Relaxed structures: EuI2

One point defect at a time was put into EuI2: I vacancy (3-fold site); Eu vacancy. The perfect cell has 24 atoms. Its lattice was held, and the atoms relaxed.

EuI2 (Pbca), spin-polarized, relaxed in PBEsol:
{"group": "Pbca", "cell": {"a": 7.702, "b": 14.767, "c": 8.076}, "sites": [["Eu", "8c", 0.2226, 0.1077, 0.0539], ["I", "8c", 0.0074, 0.0371, 0.7288], ["I", "8c", 0.1643, 0.7014, 0.3959]]}

EuI2 (Pbca), spin-polarized, relaxed in r2SCAN:
{"group": "Pbca", "cell": {"a": 7.891, "b": 15.265, "c": 8.22}, "sites": [["Eu", "8c", 0.2249, 0.1094, 0.0518], ["I", "8c", 0.006, 0.034, 0.7321], ["I", "8c", 0.1582, 0.7039, 0.3914]]}

A neutral I vacancy (3-fold site) in EuI2 (Pbca), 24-atom cell, spin-polarized, relaxed in PBEsol:
23
Lattice="-7.7016 0 0 0 0 -8.0761 0 -14.7668 0" pbc="T T T"
Eu -5.554 -9.082 -7.702
Eu -6.005 -1.584 -7.623
I -2.532 -10.354 -7.257
I -1.266 -2.967 -7.233
I -7.632 -6.869 -6.254
I -3.956 -14.202 -6.159
I -0.061 -14.157 -5.912
I -3.816 -6.895 -5.936
I -6.421 -10.378 -4.9
I -5.082 -2.996 -4.893
Eu -1.709 -8.97 -4.488
Eu -2.11 -1.554 -4.472
Eu -5.98 -5.804 -3.62
Eu -5.555 -13.107 -3.497
I -2.546 -11.787 -3.186
I -1.23 -4.387 -3.192
I -3.893 -7.932 -2.211
I -7.664 -0.41 -2.14
I -0.043 -7.976 -1.861
I -3.821 -0.589 -1.844
I -5.112 -4.406 -0.855
Eu -1.866 -13.209 -0.394
Eu -2.126 -5.797 -0.443

A neutral I vacancy (3-fold site) in EuI2 (Pbca), 24-atom cell, spin-polarized, relaxed in r2SCAN:
23
Lattice="-7.891 0 0 0 0 -8.2204 0 -15.2654 0" pbc="T T T"
Eu -5.75 -9.468 -7.914
Eu -6.112 -1.665 -7.762
I -2.67 -10.756 -7.36
I -1.242 -3.096 -7.322
I -7.858 -7.149 -6.355
I -4.02 -14.717 -6.237
I -3.953 -7.189 -6.092
I -0.031 -14.696 -6.02
I -6.645 -10.766 -5.046
I -5.151 -3.13 -5.005
Eu -1.795 -9.292 -4.569
Eu -2.144 -1.63 -4.528
Eu -6.12 -5.977 -3.72
Eu -5.716 -13.482 -3.532
I -2.648 -12.14 -3.19
I -1.219 -4.493 -3.211
I -3.992 -8.143 -2.235
I -7.83 -0.39 -2.146
I -0.054 -8.191 -1.944
I -3.902 -0.529 -1.882
I -5.2 -4.509 -0.916
Eu -1.86 -13.63 -0.372
Eu -2.181 -5.958 -0.43

A neutral Eu vacancy in EuI2 (Pbca), 24-atom cell, spin-polarized, relaxed in PBEsol:
23
Lattice="-7.7016 0 0 0 0 -8.0761 0 -14.7668 0" pbc="T T T"
Eu -5.608 -8.847 -7.709
Eu -5.902 -1.752 -7.572
I -1.2 -3.021 -7.203
I -2.665 -10.427 -7.144
I -7.678 -6.848 -6.268
I -3.875 -14.223 -6.237
I -3.812 -6.875 -5.968
I -0.048 -14.299 -5.893
I -6.517 -10.416 -4.991
I -5.073 -2.923 -4.831
Eu -1.719 -8.828 -4.466
Eu -2.189 -1.734 -4.456
Eu -5.565 -13.157 -3.638
I -2.611 -11.735 -3.175
I -1.353 -4.362 -3.11
I -3.908 -7.943 -2.18
I -7.622 -0.513 -2.149
I -0.068 -7.95 -1.885
I -3.773 -0.46 -1.841
I -6.442 -11.751 -0.891
I -4.977 -4.355 -0.805
Eu -2.144 -5.876 -0.468
Eu -1.683 -13.115 -0.431

A neutral Eu vacancy in EuI2 (Pbca), 24-atom cell, spin-polarized, relaxed in r2SCAN:
23
Lattice="-7.891 0 0 0 0 -8.2204 0 -15.2654 0" pbc="T T T"
Eu -5.774 -9.16 -7.873
Eu -6.045 -1.83 -7.706
I -1.179 -3.164 -7.278
I -2.764 -10.825 -7.25
I -7.888 -7.142 -6.393
I -3.961 -14.74 -6.321
I -3.906 -7.172 -6.118
I -0.039 -14.809 -6.015
I -6.706 -10.793 -5.109
I -5.147 -3.047 -4.956
Eu -1.776 -9.149 -4.548
Eu -2.243 -1.826 -4.515
Eu -5.707 -13.565 -3.716
I -2.706 -12.096 -3.199
I -1.347 -4.46 -3.119
I -3.995 -8.18 -2.19
I -7.807 -0.482 -2.156
I -0.083 -8.184 -1.95
I -3.867 -0.427 -1.903
I -6.644 -12.108 -0.943
I -5.047 -4.446 -0.814
Eu -2.195 -6.053 -0.479
Eu -1.733 -13.54 -0.425
